Relaxed structures: BN

One point defect at a time was put into BN: B vacancy; N interstitial; F interstitial. The perfect cell has 54 atoms. Its lattice was held, and the atoms relaxed.

A neutral B vacancy in BN (F-43m), 54-atom cell, spin-polarized, relaxed in r2SCAN (VASP):
{"group": "F-43m", "cell": {"a": 10.839}, "sites": [["B", "16e", 0.1667, 0.1667, 0.1667], ["B", "16e", 0.1667, 0.1667, 0.8333], ["B", "24f", 0, 0, 0.1669], ["B", "48h", 0.0007, 0.166, 0.666], ["N", "4d", 0.25, 0.25, 0.75], ["N", "16e", 0.0834, 0.0834, 0.0834], ["N", "16e", 0.0905, 0.4095, 0.0905], ["N", "24g", 0.0835, 0.25, 0.25], ["N", "48h", 0.0833, 0.0833, 0.7499]]}

A neutral B vacancy in BN (F-43m), 54-atom cell, spin-polarized, relaxed in PBEsol (VASP) (doubtful):
{"group": "F-43m", "cell": {"a": 10.823}, "sites": [["B", "16e", 0.0833, 0.0833, 0.9167], ["B", "16e", 0.0833, 0.0833, 0.5833], ["B", "24g", 0.083, 0.25, 0.75], ["B", "48h", 0.0848, 0.0848, 0.2495], ["N", "4a", 0, 0, 0], ["N", "16e", 0.1594, 0.1594, 0.3406], ["N", "16e", 0.1666, 0.1666, 0.6666], ["N", "24f", 0, 0, 0.3339], ["N", "48h", 0.0001, 0.1668, 0.1668]]}

A neutral N interstitial in BN (F-43m), 54-atom cell, spin-polarized, relaxed in r2SCAN (VASP):
{"group": "Imm2", "cell": {"a": 7.665, "b": 7.665, "c": 10.839}, "sites": [["B", "2b", 0, 0.5, 0.0005], ["B", "2b", 0, 0.5, 0.3333], ["B", "2b", 0, 0.5, 0.666], ["B", "4c", 0.1678, 0, 0.5008], ["B", "4c", 0.1694, 0, 0.8289], ["B", "4c", 0.1752, 0, 0.1854], ["B", "4d", 0, 0.1678, 0.6658], ["B", "4d", 0, 0.1696, 0.3378], ["B", "4d", 0, 0.1746, 0.9816], ["B", "8e", 0.1662, 0.331, 0.1662], ["B", "8e", 0.1664, 0.3335, 0.8333], ["B", "8e", 0.1693, 0.3339, 0.5004], ["N", "2a", 0, 0, 0.0251], ["N", "2a", 0, 0, 0.1424], ["N", "2a", 0, 0, 0.4186], ["N", "2a", 0, 0, 0.748], ["N", "4c", 0.1643, 0.5, 0.2475], ["N", "4c", 0.1657, 0.5, 0.9175], ["N", "4c", 0.1722, 0.5, 0.5853], ["N", "4d", 0, 0.328, 0.0814], ["N", "4d", 0, 0.3343, 0.749], ["N", "4d", 0, 0.3357, 0.4192], ["N", "8e", 0.1676, 0.1675, 0.5833], ["N", "8e", 0.1707, 0.1709, 0.2567], ["N", "8e", 0.1707, 0.1709, 0.9099]]}

A neutral N interstitial in BN (F-43m), 54-atom cell, spin-polarized, relaxed in PBEsol (VASP):
{"group": "I-4m2", "cell": {"a": 7.653, "c": 10.823}, "sites": [["B", "2b", 0, 0, 0.5], ["B", "4e", 0, 0, 0.1674], ["B", "8g", 0.1662, 0.1662, 0], ["B", "8i", 0, 0.3244, 0.8519], ["B", "8i", 0, 0.3306, 0.4957], ["B", "8i", 0, 0.3323, 0.1675], ["B", "16j", 0.1661, 0.1691, 0.6671], ["N", "4f", 0, 0.5, 0.0853], ["N", "4f", 0, 0.5, 0.6913], ["N", "8h", 0.1675, 0.3325, 0.25], ["N", "8i", 0, 0.1642, 0.4141], ["N", "8i", 0, 0.1657, 0.0842], ["N", "8i", 0, 0.1721, 0.752], ["N", "16j", 0.1707, 0.329, 0.5766]]}

A neutral F interstitial in BN (F-43m), 54-atom cell, spin-polarized, relaxed in r2SCAN (VASP):
55
Lattice="3.8323 -6.6378 0 7.6646 0 0 3.8323 -2.2126 6.2581" pbc="T T T"
B 8.93 -6.646 0.033
B 2.559 -4.405 0.033
B 7.666 -4.423 0.013
B 3.826 -2.206 0.002
N 3.842 -5.171 0.528
N 6.375 -5.185 0.505
N 8.94 -5.158 0.545
N 2.55 -2.924 0.523
N 5.115 -2.95 0.509
N 7.681 -2.924 0.505
N 3.811 -0.742 0.523
N 6.402 -0.737 0.528
F 1.692 -0.973 1.356
B 7.667 -7.383 2.128
B 10.243 -7.367 2.092
B 6.393 -5.19 2.079
B 8.944 -5.161 2.097
B 11.504 -5.183 2.092
B 5.122 -2.954 2.063
B 7.694 -2.936 2.079
B 10.23 -2.943 2.128
B 12.811 -7.393 2.561
N 7.666 -5.907 2.619
N 10.226 -5.901 2.615
N 3.843 -3.699 2.587
N 6.408 -3.696 2.567
N 8.951 -3.681 2.619
N 5.128 -1.473 2.587
N 5.113 -5.894 2.68
N 7.664 -1.476 2.68
N 2.646 -1.524 2.854
B 3.832 -3.696 4.132
B 6.411 -3.698 4.114
B 5.119 -1.466 4.132
B 11.501 -8.118 4.198
B 5.12 -5.896 4.198
B 7.667 -5.901 4.187
B 10.226 -5.9 4.18
B 8.947 -3.685 4.187
B 14.086 -8.129 4.285
N 5.121 -4.469 4.599
N 6.434 -2.195 4.599
N 6.398 -6.63 4.745
N 8.948 -6.641 4.688
N 11.501 -6.637 4.716
N 7.669 -4.425 4.687
N 10.228 -4.424 4.688
N 3.82 -2.202 4.657
N 8.944 -2.221 4.745
B 5.098 -4.428 6.105
N 5.048 -2.911 6.095
B 6.387 -2.197 6.105
B 3.8 -2.191 6.181
B 8.944 -6.643 6.256
B 10.227 -4.419 6.256

A neutral F interstitial in BN (F-43m), 54-atom cell, spin-polarized, relaxed in PBEsol (VASP):
55
Lattice="3.8264 -6.6276 0 7.6529 0 0 3.8264 -2.2092 6.2485" pbc="T T T"
B 8.915 -6.636 0.034
B 2.554 -4.398 0.034
B 7.653 -4.416 0.013
B 3.821 -2.203 0
N 3.834 -5.16 0.527
N 6.366 -5.176 0.503
N 8.926 -5.15 0.543
N 2.546 -2.922 0.522
N 5.106 -2.945 0.507
N 7.668 -2.92 0.503
N 3.806 -0.739 0.522
N 6.389 -0.735 0.527
F 1.712 -0.985 1.352
B 7.656 -7.372 2.124
B 10.226 -7.356 2.088
B 6.382 -5.181 2.074
B 8.93 -5.153 2.095
B 11.486 -5.173 2.088
B 5.114 -2.95 2.06
B 7.68 -2.932 2.074
B 10.216 -2.94 2.124
B 12.789 -7.381 2.561
N 7.654 -5.897 2.615
N 10.21 -5.891 2.611
N 3.837 -3.693 2.583
N 6.398 -3.69 2.562
N 8.937 -3.675 2.615
N 5.12 -1.472 2.583
N 5.105 -5.883 2.669
N 7.65 -1.475 2.669
N 2.645 -1.524 2.852
B 3.827 -3.689 4.128
B 6.399 -3.691 4.11
B 5.111 -1.465 4.128
B 11.486 -8.104 4.19
B 5.112 -5.891 4.19
B 7.655 -5.892 4.18
B 10.209 -5.891 4.172
B 8.933 -3.679 4.18
B 14.06 -8.114 4.286
N 5.114 -4.461 4.591
N 6.423 -2.193 4.591
N 6.388 -6.62 4.737
N 8.934 -6.631 4.681
N 11.483 -6.627 4.706
N 7.657 -4.418 4.68
N 10.212 -4.416 4.681
N 3.816 -2.2 4.651
N 8.929 -2.217 4.737
B 5.09 -4.424 6.098
N 5.038 -2.905 6.093
B 6.379 -2.192 6.098
B 8.929 -6.632 6.245
B 10.21 -4.412 6.245
B 3.791 -2.185 6.179
